Relaxed structures: Al2O3

In Al2O3, one Al atom in 16 was replaced by As, Se or In. All runs used one cell of 40 atoms, in which the atoms and the lattice relaxed.

Al2O3 (Pbcn), relaxed in SG4 (VASP):
{"group": "Pbcn", "cell": {"a": 7.021, "b": 4.805, "c": 4.942}, "sites": [["Al", "8d", 0.1099, 0.2477, 0.0313], ["O", "4c", 0, 0.0498, 0.75], ["O", "8d", 0.1539, 0.3927, 0.3976]]}

Al2O3 (Pbcn), relaxed in HISS (our DFT code):
{"group": "Pbcn", "cell": {"a": 6.979, "b": 4.771, "c": 4.911}, "sites": [["Al", "8d", 0.1092, 0.2479, 0.0312], ["O", "4c", 0, 0.0499, 0.75], ["O", "8d", 0.1541, 0.393, 0.398]]}

As substituting for Al in Al2O3 (Pbcn), 1 in 16, relaxed in HSE06 (our DFT code):
40
Lattice="-0.0455 4.8106 4.9948 -0.0388 -4.8243 5.0079 7.0348 -0.0047 -0.0599" pbc="T T T"
O 6.827 -0.331 1.325
O 2.382 -0.497 1.92
Al 4.288 -1.201 2.308
Al 6.279 1.199 2.327
O 1.037 1.932 2.317
Al 0.726 -1.207 2.64
Al 2.702 1.215 2.625
O 5.916 -1.949 3.005
O 4.556 0.516 2.968
O 3.486 -2.166 3.685
O 3.467 2.63 3.691
O 6.963 0.208 3.756
O 1.072 -1.853 4.435
O 2.397 0.515 4.464
O 1.027 2.994 4.607
Al 4.265 -3.606 4.777
Al 6.207 -1.197 4.809
Al 4.238 1.198 4.776
Al 6.192 3.586 4.839
As 0.888 -3.659 5.098
Al 2.754 -1.201 5.109
Al 0.735 1.197 5.15
Al 2.738 3.581 5.108
O 4.514 4.292 5.436
O 5.872 -2.902 5.5
O 4.546 -0.532 5.458
O 5.894 1.864 5.462
O 3.397 -2.693 6.169
O 3.481 2.174 6.184
O -0.053 -0.264 6.284
O 2.399 -0.535 6.904
O 1.032 1.865 6.994
Al 6.195 1.187 7.25
Al 4.215 -1.233 7.317
Al 2.748 1.197 7.539
Al 0.722 -1.182 7.696
O 4.578 0.508 7.913
O 5.855 -1.882 8.014
O -0.068 0.249 8.75
O 2.493 0.424 9.24

As substituting for Al in Al2O3 (Pbcn), 1 in 16, relaxed in PBEsol (our DFT code):
40
Lattice="-0.0439 4.8456 5.0128 -0.0328 -4.8433 5.0104 7.0582 -0.0081 -0.0546" pbc="T T T"
O 6.88 -0.314 1.315
O 2.395 -0.496 1.922
Al 4.304 -1.212 2.311
O 1.041 1.943 2.29
Al 6.277 1.212 2.35
Al 2.721 1.223 2.636
Al 0.744 -1.206 2.653
O 5.945 -1.944 3.008
O 4.571 0.519 2.977
O 3.496 -2.179 3.692
O 3.486 2.647 3.703
O 6.984 0.23 3.762
O 1.07 -1.81 4.452
O 2.413 0.529 4.47
O 1.033 3.004 4.607
Al 4.278 -3.632 4.782
Al 6.243 -1.192 4.819
Al 4.259 1.211 4.801
Al 6.214 3.611 4.845
Al 2.755 -1.206 5.114
Al 2.748 3.605 5.12
As 0.862 -3.679 5.158
Al 0.744 1.209 5.166
O 5.908 -2.919 5.513
O 4.568 -0.533 5.472
O 5.918 1.884 5.485
O 4.545 4.315 5.468
O 3.423 -2.701 6.18
O 3.488 2.193 6.204
O -0.047 -0.246 6.295
O 2.411 -0.531 6.918
O 1.035 1.887 7.022
Al 4.238 -1.224 7.326
Al 6.225 1.204 7.282
Al 2.749 1.211 7.571
Al 0.737 -1.174 7.707
O 4.598 0.526 7.932
O 5.882 -1.89 8.021
O 6.974 0.227 8.716
O 2.527 0.418 9.27

As substituting for Al in Al2O3 (Pbcn), 1 in 16, relaxed in r2SCAN (our DFT code):
40
Lattice="-0.0447 4.823 5.0047 -0.0369 -4.8329 5.0142 7.0484 -0.0056 -0.058" pbc="T T T"
O 6.848 -0.33 1.325
O 2.389 -0.497 1.925
Al 4.293 -1.204 2.313
Al 6.29 1.202 2.335
O 1.042 1.937 2.316
Al 0.732 -1.207 2.646
Al 2.71 1.219 2.63
O 5.929 -1.95 3.009
O 4.566 0.516 2.973
O 3.492 -2.171 3.692
O 3.476 2.637 3.699
O 6.976 0.216 3.763
O 1.074 -1.837 4.444
O 2.404 0.518 4.471
O 1.031 2.997 4.614
Al 4.271 -3.616 4.787
Al 6.223 -1.196 4.817
Al 4.247 1.202 4.788
Al 6.207 3.594 4.849
As 0.883 -3.665 5.109
Al 2.759 -1.203 5.117
Al 2.744 3.589 5.117
Al 0.737 1.2 5.159
O 4.528 4.301 5.45
O 5.883 -2.906 5.51
O 4.557 -0.532 5.467
O 5.905 1.87 5.475
O 3.409 -2.698 6.18
O 3.486 2.179 6.196
O -0.052 -0.261 6.293
O 2.405 -0.534 6.916
O 1.035 1.872 7.011
Al 4.227 -1.233 7.329
Al 6.21 1.193 7.266
Al 2.753 1.201 7.555
Al 0.726 -1.182 7.704
O 4.589 0.512 7.926
O 5.87 -1.887 8.025
O -0.072 0.245 8.762
O 2.508 0.42 9.258

As substituting for Al in Al2O3 (Pbcn), 1 in 16, relaxed in HISS (our DFT code):
40
Lattice="-0.0466 4.7801 4.974 -0.0441 -4.8045 4.9974 7.0137 -0.0016 -0.0644" pbc="T T T"
O 6.778 -0.346 1.331
O 2.37 -0.496 1.911
Al 4.28 -1.191 2.3
Al 6.273 1.19 2.299
O 1.032 1.92 2.333
Al 0.714 -1.204 2.628
Al 2.684 1.207 2.614
O 5.892 -1.952 3.003
O 4.54 0.514 2.957
O 5.876 2.933 3.001
O 3.475 -2.151 3.671
O 6.942 0.191 3.745
O 3.451 2.617 3.675
O 1.076 -1.884 4.417
O 2.384 0.506 4.449
O 1.023 2.985 4.597
Al 4.227 1.189 4.749
Al 4.258 -3.579 4.766
Al 6.176 -1.202 4.796
Al 6.17 3.568 4.824
As 0.93 -3.646 5.046
Al 2.748 -1.195 5.095
Al 0.726 1.187 5.128
Al 2.729 3.555 5.093
O 4.526 -0.529 5.442
O 5.874 1.848 5.438
O 4.485 4.273 5.403
O 5.83 -2.881 5.493
O 3.367 -2.686 6.147
O 6.956 -0.28 6.201
O 3.476 2.158 6.157
O 2.388 -0.536 6.882
O 1.03 1.848 6.961
Al 6.17 1.173 7.218
Al 4.198 -1.237 7.296
Al 2.743 1.19 7.499
Al 0.713 -1.185 7.674
O 4.558 0.497 7.89
O -0.056 0.261 8.721
O 2.461 0.432 9.201

Se substituting for Al in Al2O3 (Pbcn), 1 in 16, spin-polarized, relaxed in HSE06 (our DFT code):
40
Lattice="-0.0795 4.8569 4.9899 -0.0344 -4.807 4.9416 7.1019 -0.0329 -0.0807" pbc="T T T"
O 6.986 -0.272 1.212
O 2.414 -0.51 1.906
O 1.007 1.922 2.206
Al 4.32 -1.22 2.272
Al 6.222 1.249 2.331
Al 2.734 1.216 2.608
Al 0.774 -1.196 2.658
O 6.008 -1.914 2.916
O 4.576 0.516 2.932
O 3.53 -2.172 3.631
O 6.989 0.255 3.685
O 3.506 2.646 3.658
O 1.089 -1.716 4.401
O 2.411 0.556 4.407
O 1.034 2.982 4.537
Al 4.26 -3.612 4.729
Al 6.282 -1.206 4.756
Al 4.25 1.21 4.764
Al 6.191 3.571 4.751
Al 2.74 -1.199 5.033
Al 0.732 1.213 5.117
Al 2.754 3.604 5.057
Se 0.807 -3.766 5.209
O 4.567 -0.512 5.4
O 5.924 1.887 5.424
O 5.765 -2.847 5.502
O 4.578 4.299 5.453
O 3.356 -2.677 6.095
O 3.471 2.2 6.142
O -0.068 -0.21 6.25
O 2.402 -0.497 6.828
O 1.008 1.916 6.968
Al 4.237 -1.173 7.214
Al 6.258 1.225 7.207
Al 2.739 1.233 7.507
Al 0.754 -1.148 7.616
O 4.652 0.55 7.834
O 5.889 -1.853 7.927
O -0.071 0.241 8.731
O 2.603 0.406 9.134

Se substituting for Al in Al2O3 (Pbcn), 1 in 16, spin-polarized, relaxed in PBEsol (our DFT code):
40
Lattice="-0.0727 4.8674 5.0057 -0.0372 -4.8257 4.9651 7.13 -0.0259 -0.0779" pbc="T T T"
O 7 -0.279 1.238
O 2.427 -0.515 1.912
O 1.015 1.929 2.205
Al 4.344 -1.226 2.28
Al 6.249 1.239 2.331
Al 2.749 1.214 2.618
Al 0.775 -1.199 2.661
O 6.031 -1.924 2.946
O 4.597 0.516 2.948
O 5.952 2.957 2.998
O 3.543 -2.177 3.649
O 7.027 0.249 3.702
O 3.519 2.654 3.672
O 1.103 -1.737 4.43
O 2.422 0.555 4.422
O 1.042 2.986 4.548
Al 4.28 -3.626 4.745
Al 6.292 -1.207 4.779
Al 4.283 1.223 4.781
Al 6.235 3.601 4.774
Al 2.764 -1.196 5.059
Al 0.737 1.213 5.138
Al 2.757 3.616 5.081
Se 0.834 -3.724 5.235
O 4.587 -0.51 5.426
O 5.958 1.897 5.45
O 5.78 -2.85 5.536
O 4.594 4.314 5.469
O 3.372 -2.689 6.122
O 3.493 2.205 6.165
O -0.067 -0.219 6.266
O 2.414 -0.503 6.854
O 1.019 1.917 6.991
Al 6.285 1.221 7.245
Al 4.264 -1.187 7.252
Al 2.748 1.235 7.53
Al 0.757 -1.146 7.65
O 4.662 0.549 7.873
O -0.074 0.225 8.745
O 2.599 0.41 9.17

Se substituting for Al in Al2O3 (Pbcn), 1 in 16, spin-polarized, relaxed in r2SCAN (our DFT code):
40
Lattice="-0.078 4.8609 4.9992 -0.0346 -4.8119 4.9516 7.1237 -0.0317 -0.0797" pbc="T T T"
O 7 -0.283 1.227
O 2.423 -0.511 1.91
O 1.014 1.928 2.21
Al 4.335 -1.222 2.276
Al 6.243 1.241 2.332
Al 2.745 1.214 2.613
Al 0.774 -1.198 2.656
O 6.026 -1.92 2.931
O 4.593 0.514 2.939
O 3.542 -2.172 3.64
O 7.015 0.254 3.695
O 3.516 2.648 3.666
O 1.101 -1.721 4.412
O 2.418 0.554 4.415
O 1.041 2.982 4.543
Al 4.273 -3.618 4.738
Al 6.29 -1.203 4.766
Al 4.267 1.217 4.773
Al 6.219 3.583 4.765
Al 2.758 -1.197 5.046
Al 0.735 1.214 5.127
Al 2.76 3.607 5.069
Se 0.817 -3.734 5.214
O 4.581 -0.509 5.412
O 5.944 1.892 5.438
O 5.773 -2.845 5.517
O 4.592 4.303 5.463
O 3.368 -2.681 6.108
O 3.483 2.2 6.155
O -0.068 -0.215 6.256
O 2.41 -0.497 6.841
O 1.015 1.917 6.981
Al 4.254 -1.178 7.235
Al 6.277 1.224 7.225
Al 2.747 1.234 7.52
Al 0.755 -1.143 7.63
O 4.664 0.549 7.849
O 5.907 -1.861 7.945
O -0.075 0.236 8.733
O 2.613 0.404 9.15

Se substituting for Al in Al2O3 (Pbcn), 1 in 16, spin-polarized, relaxed in HISS (our DFT code):
40
Lattice="-0.0808 4.8452 4.9741 -0.035 -4.7932 4.9238 7.0677 -0.0336 -0.0822" pbc="T T T"
O 6.953 -0.267 1.198
O 2.4 -0.506 1.9
O 1.002 1.916 2.21
Al 4.297 -1.212 2.267
Al 6.195 1.256 2.326
Al 2.717 1.218 2.599
Al 0.77 -1.193 2.654
O 5.978 -1.905 2.897
O 4.552 0.519 2.919
O 3.512 -2.165 3.617
O 3.49 2.642 3.644
O 6.947 0.262 3.672
O 1.077 -1.695 4.381
O 2.4 0.559 4.394
O 1.027 2.98 4.527
Al 4.24 -3.598 4.713
Al 6.265 -1.206 4.74
Al 4.224 1.2 4.747
Al 6.147 3.55 4.732
Al 2.716 -1.199 5.014
Al 2.746 3.593 5.038
Al 0.729 1.212 5.098
Se 0.798 -3.806 5.184
O 4.546 -0.513 5.38
O 5.89 1.881 5.403
O 4.555 4.288 5.434
O 5.747 -2.845 5.476
O 3.337 -2.67 6.071
O 3.453 2.195 6.121
O -0.069 -0.205 6.237
O 2.39 -0.493 6.805
O 1.001 1.913 6.946
Al 4.212 -1.165 7.184
Al 6.225 1.228 7.178
Al 2.726 1.233 7.481
Al 0.753 -1.151 7.586
O 4.633 0.551 7.805
O 5.858 -1.841 7.897
O -0.069 0.246 8.716
O 2.591 0.406 9.099
